Relaxed structures: BaLaNO

Films of BaLaNO with (11-20) faces were cut to different thicknesses. Each has the bulk's composition, and bare surfaces. The in-plane lattice was held at the bulk's, and all atoms relaxed.

BaLaNO (R3m), relaxed in r2SCAN+rVV10:
{"group": "R3m", "cell": {"a": 3.794, "c": 18.977}, "sites": [["Ba", "3a", 0, 0, 0.9999], ["La", "3a", 0, 0, 0.4983], ["N", "3a", 0, 0, 0.7688], ["O", "3a", 0, 0, 0.2475]]}

The (11-20) surface of BaLaNO (R3m), 5.7 Å film, relaxed in HSE06:
12
Lattice="6.7114 0.009 0 -2.1546 6.2105 0 0 0 16.7745" pbc="T T F"
Ba -0.731 2.882 6.429
N 2.761 4.83 6.635
La 3.329 0.031 6.675
O 1.126 1.586 6.829
N 4.322 1.468 8.387
La 2.339 3.181 8.387
O 0.157 4.632 8.387
Ba 4.491 5.996 8.387
O 1.126 1.586 9.945
La 3.329 0.031 10.099
N 2.761 4.83 10.14
Ba -0.731 2.882 10.346

The (11-20) surface of BaLaNO (R3m), 5.7 Å film, relaxed in PBEsol:
12
Lattice="6.6488 0 0 -2.1428 6.1765 0 0 0 16.7745" pbc="T T F"
Ba -0.715 2.858 6.451
N 2.714 4.808 6.643
La 3.249 0.053 6.686
O 1.154 1.549 6.858
N 4.304 1.463 8.387
La 2.324 3.18 8.387
O 0.153 4.595 8.387
Ba 4.425 5.926 8.387
O 1.154 1.549 9.917
La 3.249 0.053 10.089
N 2.714 4.808 10.131
Ba -0.715 2.858 10.324

The (11-20) surface of BaLaNO (R3m), 5.7 Å film, relaxed in r2SCAN:
12
Lattice="6.7233 0.005 0 -2.1621 6.2322 0 0 0 16.7745" pbc="T T F"
Ba -0.717 2.899 6.423
N 2.742 4.845 6.625
La 3.318 0.049 6.667
O 1.148 1.567 6.834
N 4.34 1.483 8.387
La 2.344 3.197 8.387
O 0.145 4.633 8.387
Ba 4.492 6.001 8.387
O 1.148 1.567 9.94
La 3.318 0.049 10.107
N 2.742 4.845 10.15
Ba -0.717 2.899 10.352

The (11-20) surface of BaLaNO (R3m), 5.7 Å film, relaxed in r2SCAN+rVV10:
12
Lattice="6.6942 0.0036 0 -2.154 6.209 0 0 0 16.7745" pbc="T T F"
Ba -0.725 2.89 6.427
N 2.738 4.823 6.62
La 3.296 0.052 6.666
O 1.148 1.556 6.84
N 4.328 1.481 8.387
La 2.332 3.184 8.387
O 0.148 4.619 8.387
Ba 4.471 5.973 8.387
O 1.148 1.556 9.935
La 3.296 0.052 10.109
N 2.738 4.823 10.154
Ba -0.725 2.89 10.347

The (11-20) surface of BaLaNO (R3m), 7.5 Å film, relaxed in HSE06:
16
Lattice="6.7114 0.009 0 -2.1546 6.2105 0 0 0 18.6618" pbc="T T F"
Ba 5.615 3.061 6.379
La 1.323 6.072 6.593
O 0.98 1.717 6.942
N 3.11 4.693 6.869
N 4.238 1.476 7.949
O 0.16 4.681 8.001
La 2.293 3.041 8.225
Ba 4.543 6.175 8.397
Ba 5.62 3.07 10.265
La 1.216 6.146 10.437
O 1.237 1.576 10.66
N 3.161 4.582 10.713
O -0.097 4.822 11.72
N 4.187 1.588 11.793
La 2.4 2.966 12.069
Ba 4.538 6.166 12.283

The (11-20) surface of BaLaNO (R3m), 7.5 Å film, relaxed in PBEsol:
16
Lattice="6.6488 0 0 -2.1428 6.1765 0 0 0 18.6618" pbc="T T F"
Ba 5.525 3.066 6.401
La 1.343 5.994 6.585
N 3.116 4.64 6.946
O 0.899 1.753 7.006
N 4.184 1.434 7.96
O 0.174 4.681 8.028
La 2.264 2.991 8.299
Ba 4.508 6.145 8.453
Ba 5.579 3.057 10.209
La 1.193 6.079 10.363
O 1.245 1.592 10.634
N 3.112 4.522 10.702
N 4.188 1.551 11.716
O -0.172 4.841 11.656
La 2.415 2.906 12.077
Ba 4.454 6.154 12.261

The (11-20) surface of BaLaNO (R3m), 7.5 Å film, relaxed in r2SCAN:
16
Lattice="6.7233 0.005 0 -2.1621 6.2322 0 0 0 18.6618" pbc="T T F"
Ba 5.617 3.078 6.367
La 1.324 6.09 6.582
O 0.976 1.726 6.949
N 3.119 4.701 6.881
N 4.24 1.469 7.952
O 0.161 4.7 8.016
La 2.292 3.047 8.246
Ba 4.555 6.195 8.418
Ba 5.636 3.079 10.243
La 1.211 6.163 10.416
O 1.242 1.584 10.645
N 3.159 4.585 10.71
O -0.105 4.842 11.713
N 4.2 1.585 11.781
La 2.405 2.973 12.08
Ba 4.536 6.194 12.295

The (11-20) surface of BaLaNO (R3m), 7.5 Å film, relaxed in r2SCAN+rVV10:
16
Lattice="6.6942 0.0036 0 -2.154 6.209 0 0 0 18.6618" pbc="T T F"
Ba 5.596 3.061 6.374
La 1.301 6.08 6.587
N 3.105 4.687 6.883
O 0.989 1.703 6.955
N 4.222 1.461 7.973
O 0.159 4.679 8.027
La 2.278 3.045 8.262
Ba 4.532 6.167 8.433
Ba 5.609 3.063 10.229
La 1.201 6.149 10.399
O 1.237 1.575 10.635
N 3.145 4.565 10.689
O -0.088 4.808 11.706
N 4.182 1.582 11.779
La 2.378 2.976 12.075
Ba 4.519 6.165 12.288

The (11-20) surface of BaLaNO (R3m), 9.4 Å film, relaxed in HSE06:
20
Lattice="6.7114 0.009 0 -2.1546 6.2105 0 0 0 20.549" pbc="T T F"
Ba 5.613 3.056 6.42
La 1.37 6.048 6.655
N 3.061 4.713 6.771
O 0.857 1.806 6.913
N 4.262 1.381 8.229
O 0.209 4.692 8.222
La 2.273 3.05 8.327
Ba -2.111 6.139 8.342
O 1.15 1.688 10.275
Ba -1.007 3.042 10.275
N 2.962 4.604 10.275
La 1.348 6.159 10.275
La 2.273 3.05 12.222
Ba -2.111 6.139 12.207
N 4.262 1.381 12.32
O 0.209 4.692 12.327
O 0.857 1.806 13.636
N 3.061 4.713 13.778
La 1.37 6.048 13.894
Ba 5.613 3.056 14.129

The (11-20) surface of BaLaNO (R3m), 9.4 Å film, relaxed in PBEsol:
20
Lattice="6.6488 0 0 -2.1428 6.1765 0 0 0 20.549" pbc="T T F"
Ba -0.923 2.878 6.425
La 1.174 6.143 6.691
N 2.898 4.792 6.752
O 1.063 1.62 6.94
O 0.123 4.558 8.114
N 4.25 1.437 8.278
La 2.278 3.136 8.315
Ba 4.489 6.015 8.37
La 3.4 0.143 10.275
O 1.188 1.6 10.275
Ba -0.853 3.044 10.275
N 2.794 4.638 10.275
La 2.278 3.136 12.234
Ba 4.489 6.015 12.18
N 4.25 1.437 12.271
O 0.123 4.558 12.435
O 1.063 1.62 13.609
N 2.898 4.792 13.797
La 1.174 6.143 13.858
Ba -0.923 2.878 14.124

The (11-20) surface of BaLaNO (R3m), 9.4 Å film, relaxed in r2SCAN:
20
Lattice="6.7233 0.005 0 -2.1621 6.2322 0 0 0 20.549" pbc="T T F"
Ba 5.643 3.058 6.403
La 1.347 6.088 6.642
N 3.046 4.738 6.757
O 0.884 1.789 6.906
N 4.272 1.388 8.224
O 0.198 4.69 8.216
La 2.278 3.07 8.321
Ba -2.122 6.149 8.345
O 1.165 1.678 10.275
Ba -0.991 3.056 10.275
N 2.945 4.629 10.275
La 1.326 6.195 10.275
La 2.278 3.07 12.228
Ba -2.122 6.149 12.204
N 4.272 1.388 12.325
O 0.198 4.69 12.333
O 0.884 1.789 13.643
N 3.046 4.738 13.792
La 1.347 6.088 13.907
Ba 5.643 3.058 14.146

The (11-20) surface of BaLaNO (R3m), 9.4 Å film, relaxed in r2SCAN+rVV10:
20
Lattice="6.6942 0.0036 0 -2.154 6.209 0 0 0 20.549" pbc="T T F"
Ba -1.02 2.999 6.409
N 2.989 4.754 6.741
La 1.279 6.114 6.655
O 0.951 1.721 6.913
N 4.264 1.407 8.245
O 0.174 4.65 8.205
La 2.278 3.09 8.322
Ba 4.556 6.099 8.358
La 3.437 0.008 10.275
O 1.194 1.641 10.275
Ba -0.956 3.034 10.275
N 2.906 4.631 10.275
La 2.278 3.09 12.227
Ba 4.556 6.099 12.191
N 4.264 1.407 12.304
O 0.174 4.65 12.344
O 0.951 1.721 13.636
N 2.989 4.754 13.809
La 1.279 6.114 13.894
Ba -1.02 2.999 14.14

The (11-20) surface of BaLaNO (R3m), 11.3 Å film, relaxed in HSE06:
24
Lattice="6.7114 0.009 0 -2.1546 6.2105 0 0 0 22.4363" pbc="T T F"
Ba 5.619 3.053 6.353
La 1.324 6.081 6.589
N 3.08 4.713 6.812
O 0.945 1.753 6.91
N 4.242 1.47 8
O 0.159 4.676 8.022
La 2.28 3.062 8.224
Ba 4.557 6.166 8.349
Ba 5.613 3.048 10.193
La 1.248 6.158 10.371
O 1.206 1.6 10.535
N 3.121 4.598 10.528
N 4.198 1.492 11.908
O 0.129 4.705 11.901
La 2.325 3.053 12.065
Ba 4.536 6.153 12.243
Ba 5.634 3.06 14.087
La 1.203 6.168 14.212
O 1.236 1.57 14.414
N 3.165 4.575 14.436
O -0.132 4.858 15.526
N 4.157 1.607 15.624
La 2.401 2.975 15.848
Ba 4.542 6.158 16.084

The (11-20) surface of BaLaNO (R3m), 11.3 Å film, relaxed in PBEsol:
24
Lattice="6.6488 0 0 -2.1428 6.1765 0 0 0 22.4363" pbc="T T F"
Ba 5.523 3.054 6.393
La 1.343 6.006 6.602
N 3.09 4.649 6.905
O 0.877 1.779 6.979
N 4.187 1.42 8.036
O 0.18 4.662 8.051
La 2.242 3.013 8.306
Ba -2.115 6.129 8.413
Ba 5.552 3.034 10.185
La 1.226 6.114 10.336
O 1.182 1.609 10.541
N 3.085 4.586 10.564
N 4.157 1.497 11.872
O 0.111 4.697 11.895
La 2.297 3.026 12.1
Ba 4.481 6.122 12.251
Ba -1.044 3.041 14.024
La 1.17 6.102 14.13
O 1.251 1.574 14.385
N 3.116 4.508 14.4
N 4.161 1.561 15.531
O -0.195 4.867 15.457
La 2.414 2.918 15.835
Ba 4.452 6.142 16.043

The (11-20) surface of BaLaNO (R3m), 11.3 Å film, relaxed in r2SCAN:
24
Lattice="6.7233 0.005 0 -2.1621 6.2322 0 0 0 22.4363" pbc="T T F"
Ba 5.618 3.069 6.337
La 1.329 6.095 6.574
N 3.093 4.716 6.821
O 0.941 1.762 6.91
N 4.243 1.456 8.002
O 0.162 4.689 8.029
La 2.277 3.065 8.24
Ba 4.573 6.186 8.365
Ba 5.624 3.065 10.179
La 1.244 6.18 10.355
O 1.201 1.61 10.524
N 3.12 4.615 10.537
N 4.201 1.499 11.9
O 0.12 4.726 11.912
La 2.325 3.063 12.081
Ba 4.543 6.181 12.257
Ba 5.654 3.07 14.072
La 1.196 6.181 14.197
O 1.243 1.573 14.407
N 3.162 4.572 14.435
O -0.14 4.878 15.526
N 4.174 1.6 15.616
La 2.41 2.979 15.862
Ba 4.537 6.185 16.099

The (11-20) surface of BaLaNO (R3m), 11.3 Å film, relaxed in r2SCAN+rVV10:
24
Lattice="6.6942 0.0036 0 -2.154 6.209 0 0 0 22.4363" pbc="T T F"
Ba 5.594 3.055 6.354
La 1.312 6.079 6.587
N 3.084 4.697 6.835
O 0.947 1.744 6.926
N 4.225 1.444 8.032
O 0.164 4.67 8.05
La 2.264 3.057 8.267
Ba 4.553 6.159 8.391
Ba 5.597 3.056 10.178
La 1.231 6.162 10.345
O 1.196 1.604 10.521
N 3.105 4.598 10.534
N 4.183 1.493 11.902
O 0.119 4.709 11.915
La 2.308 3.058 12.091
Ba 4.52 6.161 12.258
Ba 5.63 3.054 14.046
La 1.187 6.161 14.169
O 1.241 1.565 14.386
N 3.148 4.548 14.405
O -0.13 4.848 15.51
N 4.161 1.593 15.601
La 2.389 2.975 15.849
Ba 4.517 6.159 16.083
